Relaxed structures: SrTiO3

Biaxial strain was applied to SrTiO3 in the (001) plane. Positive strain is tensile. The atoms and the rest of the lattice relaxed, so that the only stress is the imposed one.

SrTiO3 (I4/mcm), -1% biaxial strain in the (001) plane, relaxed in PBEsol (VASP):
{"group": "I4/mcm", "cell": {"a": 5.441, "c": 7.872}, "sites": [["O", "4a", 0, 0, 0.25], ["O", "8h", 0.2207, 0.2793, 0], ["Sr", "4b", 0, 0.5, 0.25], ["Ti", "4c", 0, 0, 0]]}

SrTiO3 (I4/mcm), -1% biaxial strain in the (001) plane, relaxed in LDA (SIESTA):
{"group": "I4/mcm", "cell": {"a": 5.397, "c": 7.798}, "sites": [["O", "4a", 0, 0, 0.25], ["O", "8h", 0.2225, 0.2775, 0], ["Sr", "4b", 0, 0.5, 0.25], ["Ti", "4c", 0, 0, 0]]}

SrTiO3 (I4/mcm), -2% biaxial strain in the (001) plane, relaxed in PBEsol (VASP):
{"group": "I4/mcm", "cell": {"a": 5.386, "c": 7.934}, "sites": [["O", "4a", 0, 0, 0.25], ["O", "8h", 0.2151, 0.2849, 0], ["Sr", "4b", 0, 0.5, 0.25], ["Ti", "4c", 0, 0, 0]]}

SrTiO3 (I4/mcm), -2% biaxial strain in the (001) plane, relaxed in LDA (SIESTA):
{"group": "I4/mcm", "cell": {"a": 5.343, "c": 7.86}, "sites": [["O", "4a", 0, 0, 0.25], ["O", "8h", 0.2159, 0.2841, 0], ["Sr", "4b", 0, 0.5, 0.25], ["Ti", "4c", 0, 0, 0]]}

SrTiO3 (I4/mcm), -3% biaxial strain in the (001) plane, relaxed in PBEsol (VASP):
{"group": "I4/mcm", "cell": {"a": 5.331, "c": 8.0}, "sites": [["O", "4a", 0, 0, 0.25], ["O", "8h", 0.2094, 0.2906, 0], ["Sr", "4b", 0, 0.5, 0.25], ["Ti", "4c", 0, 0, 0]]}

SrTiO3 (I4/mcm), -3% biaxial strain in the (001) plane, relaxed in LDA (SIESTA):
{"group": "I4/mcm", "cell": {"a": 5.288, "c": 7.927}, "sites": [["O", "4a", 0, 0, 0.25], ["O", "8h", 0.2097, 0.2903, 0], ["Sr", "4b", 0, 0.5, 0.25], ["Ti", "4c", 0, 0, 0]]}

SrTiO3 (I4/mcm), -3% biaxial strain in the (001) plane, other dimensions held, relaxed in PBEsol (VASP):
{"group": "I4/mcm", "cell": {"a": 5.331, "c": 7.816}, "sites": [["O", "4a", 0, 0, 0.25], ["O", "8h", 0.2126, 0.2874, 0], ["Sr", "4b", 0, 0.5, 0.25], ["Ti", "4c", 0, 0, 0]]}

SrTiO3 (I4/mcm), -3% biaxial strain in the (001) plane, other dimensions held, relaxed in LDA (SIESTA):
{"group": "I4/mcm", "cell": {"a": 5.288, "c": 7.742}, "sites": [["O", "4a", 0, 0, 0.25], ["O", "8h", 0.2137, 0.2863, 0], ["Sr", "4b", 0, 0.5, 0.25], ["Ti", "4c", 0, 0, 0]]}
